Relaxed structures: Cr2MoS2Se4

In Cr2MoS2Se4, a fraction x of the Mo atoms was replaced by W. Every composition used one cell of 18 atoms with 2 of these sites, and the atoms and the lattice relaxed.

Cr2MoS2Se4 (P3m1), relaxed in rVV10:
{"group": "P3m1", "cell": {"a": 3.236, "c": 19.575}, "sites": [["Cr", "1a", 0, 0, 0.6705], ["Cr", "1c", "2/3", "1/3", 0.0001], ["Mo", "1c", "2/3", "1/3", 0.3476], ["S", "1a", 0, 0, 0.2674], ["S", "1a", 0, 0, 0.4279], ["Se", "1a", 0, 0, 0.0812], ["Se", "1a", 0, 0, 0.919], ["Se", "1c", "2/3", "1/3", 0.5894], ["Se", "1c", "2/3", "1/3", 0.7516]]}

Cr2WS2Se4 (Cm), relaxed in rVV10:
{"group": "Cm", "cell": {"a": 5.602, "b": 3.234, "c": 19.617, "beta": 90.14}, "sites": [["Cr", "2a", 0.0016, 0, 0.9998], ["Cr", "2a", 0.3333, 0, 0.6708], ["S", "2a", 0.3311, 0, 0.2671], ["S", "2a", 0.3324, 0, 0.428], ["Se", "2a", 0.0006, 0, 0.7518], ["Se", "2a", 0.3343, 0, 0.9188], ["Se", "2a", 0.3356, 0, 0.0807], ["Se", "2a", 0.4993, 0.5, 0.5899], ["W", "2a", 0.4984, 0.5, 0.3475]]}
